Relaxed structures: Cs2Ni2Cl3I3

A uniaxial stress strained Cs2Ni2Cl3I3 along [001]. Positive strain is tensile. Indices refer to the conventional cell of the ordered crystal (Cm). The atoms and the rest of the lattice relaxed, so that the only stress is the imposed one.

Cs2Ni2Cl3I3 (Cm), spin-polarized, relaxed in PBE (VASP):
{"group": "Cm", "cell": {"a": 13.658, "b": 8.023, "c": 6.413, "beta": 94.59}, "sites": [["Cl", "2a", 0.3567, 0.5, 0.6967], ["Cl", "4b", 0.4227, 0.299, 0.2065], ["Cs", "2a", 0.1849, 0.5, 0.2447], ["Cs", "2a", 0.333, 0, 0.7835], ["I", "2a", 0.1578, 0, 0.249], ["I", "4b", 0.0711, 0.2395, 0.7321], ["Ni", "2a", 0.4899, 0.5, 0.464], ["Ni", "2a", 0.4901, 0.5, 0.975]]}

Cs2Ni2Cl3I3 (Cm), -1% uniaxial strain along [001], spin-polarized, relaxed in PBE (VASP):
{"group": "Cm", "cell": {"a": 13.698, "b": 8.04, "c": 6.349, "beta": 94.12}, "sites": [["Cl", "2a", 0.3565, 0.5, 0.6998], ["Cl", "4b", 0.4224, 0.2988, 0.2085], ["Cs", "2a", 0.1863, 0.5, 0.2428], ["Cs", "2a", 0.3333, 0, 0.7793], ["I", "2a", 0.1577, 0, 0.2472], ["I", "4b", 0.0709, 0.2401, 0.7317], ["Ni", "2a", 0.4897, 0.5, 0.465], ["Ni", "2a", 0.4899, 0.5, 0.9755]]}

Cs2Ni2Cl3I3 (Cm), -0.5% uniaxial strain along [001], spin-polarized, relaxed in PBE (VASP):
{"group": "Cm", "cell": {"a": 13.678, "b": 8.032, "c": 6.381, "beta": 94.35}, "sites": [["Cl", "2a", 0.3566, 0.5, 0.6982], ["Cl", "4b", 0.4225, 0.2989, 0.2075], ["Cs", "2a", 0.1857, 0.5, 0.2437], ["Cs", "2a", 0.3331, 0, 0.7814], ["I", "2a", 0.1577, 0, 0.2481], ["I", "4b", 0.071, 0.2398, 0.7319], ["Ni", "2a", 0.4898, 0.5, 0.4645], ["Ni", "2a", 0.49, 0.5, 0.9753]]}

Cs2Ni2Cl3I3 (Cm), +0.5% uniaxial strain along [001], spin-polarized, relaxed in PBE (VASP):
{"group": "Cm", "cell": {"a": 13.64, "b": 8.016, "c": 6.445, "beta": 94.8}, "sites": [["Cl", "2a", 0.3568, 0.5, 0.6953], ["Cl", "4b", 0.4229, 0.2991, 0.2056], ["Cs", "2a", 0.1843, 0.5, 0.2455], ["Cs", "2a", 0.3328, 0, 0.7852], ["I", "2a", 0.1578, 0, 0.2498], ["I", "4b", 0.0712, 0.2392, 0.7323], ["Ni", "2a", 0.49, 0.5, 0.4636], ["Ni", "2a", 0.4901, 0.5, 0.9748]]}

Cs2Ni2Cl3I3 (Cm), +1% uniaxial strain along [001], spin-polarized, relaxed in PBE (VASP):
{"group": "Cm", "cell": {"a": 13.623, "b": 8.008, "c": 6.477, "beta": 95.01}, "sites": [["Cl", "2a", 0.3569, 0.5, 0.6939], ["Cl", "4b", 0.423, 0.2992, 0.2047], ["Cs", "2a", 0.1838, 0.5, 0.2463], ["Cs", "2a", 0.3327, 0, 0.787], ["I", "2a", 0.1578, 0, 0.2506], ["I", "4b", 0.0713, 0.2389, 0.7325], ["Ni", "2a", 0.4901, 0.5, 0.4632], ["Ni", "2a", 0.4902, 0.5, 0.9745]]}

Cs2Ni2Cl3I3 (Cm), +1% uniaxial strain along [001], other dimensions held, spin-polarized, relaxed in PBE (VASP):
{"group": "Cm", "cell": {"a": 13.658, "b": 8.024, "c": 6.477, "beta": 94.63}, "sites": [["Cl", "2a", 0.3571, 0.5, 0.6956], ["Cl", "4b", 0.4231, 0.2995, 0.2058], ["Cs", "2a", 0.1848, 0.5, 0.246], ["Cs", "2a", 0.3328, 0, 0.7857], ["I", "2a", 0.1572, 0, 0.249], ["I", "4b", 0.0709, 0.2386, 0.732], ["Ni", "2a", 0.4899, 0.5, 0.4635], ["Ni", "2a", 0.4901, 0.5, 0.9748]]}
